Relaxed structures: TaSi4C5

One point defect at a time was put into TaSi4C5: Ta vacancy; Si-on-Ta antisite. The perfect cell has 40 atoms. Its lattice was held, and the atoms relaxed.

A neutral Ta vacancy in TaSi4C5 (P3m1), 40-atom cell, relaxed in PBEsol (GPAW):
{"group": "P3", "cell": {"a": 6.258, "c": 13.111}, "sites": [["C", "1a", 0, 0, 0.2498], ["C", "1a", 0, 0, 0.8717], ["C", "1b", "1/3", "2/3", 0.0588], ["C", "1b", "1/3", "2/3", 0.4448], ["C", "1c", "2/3", "1/3", 0.6231], ["C", "3d", 0.0002, 0.5011, 0.2515], ["C", "3d", 0.014, 0.5523, 0.8665], ["C", "3d", 0.1659, 0.3334, 0.6374], ["C", "3d", 0.332, 0.166, 0.4436], ["C", "3d", 0.3354, 0.1623, 0.0579], ["Si", "1a", 0, 0, 0.0149], ["Si", "1a", 0, 0, 0.3957], ["Si", "1b", "1/3", "2/3", 0.2035], ["Si", "1b", "1/3", "2/3", 0.5907], ["Si", "3d", 0.0015, 0.508, 0.0091], ["Si", "3d", 0.3329, 0.1683, 0.5906], ["Si", "3d", 0.3348, 0.1659, 0.2036], ["Si", "3d", 0.4999, 0.4998, 0.3972], ["Ta", "3d", 0.1225, 0.3313, 0.8002]]}

A neutral Si-on-Ta antisite in TaSi4C5 (P3m1), 40-atom cell, relaxed in PBEsol (GPAW):
{"group": "P3m1", "cell": {"a": 6.258, "c": 13.111}, "sites": [["C", "1a", 0, 0, 0.6486], ["C", "1b", "1/3", "2/3", 0.252], ["C", "1b", "1/3", "2/3", 0.8637], ["C", "1c", "2/3", "1/3", 0.0526], ["C", "1c", "2/3", "1/3", 0.4436], ["C", "3d", 0.0013, 0.5007, 0.6341], ["C", "3d", 0.1651, 0.3301, 0.4451], ["C", "3d", 0.1669, 0.3338, 0.0572], ["C", "3d", 0.3109, 0.1555, 0.8634], ["C", "3d", 0.3338, 0.1669, 0.2499], ["Si", "1a", 0, 0, 0.8006], ["Si", "1b", "1/3", "2/3", 0.0093], ["Si", "1b", "1/3", "2/3", 0.3992], ["Si", "1c", "2/3", "1/3", 0.2012], ["Si", "1c", "2/3", "1/3", 0.5914], ["Si", "3d", 0.1666, 0.3332, 0.5917], ["Si", "3d", 0.1667, 0.3335, 0.2033], ["Si", "3d", 0.3288, 0.1644, 0.0085], ["Si", "3d", 0.3344, 0.1672, 0.3965], ["Ta", "3d", 0.5062, 0.0124, 0.7962]]}
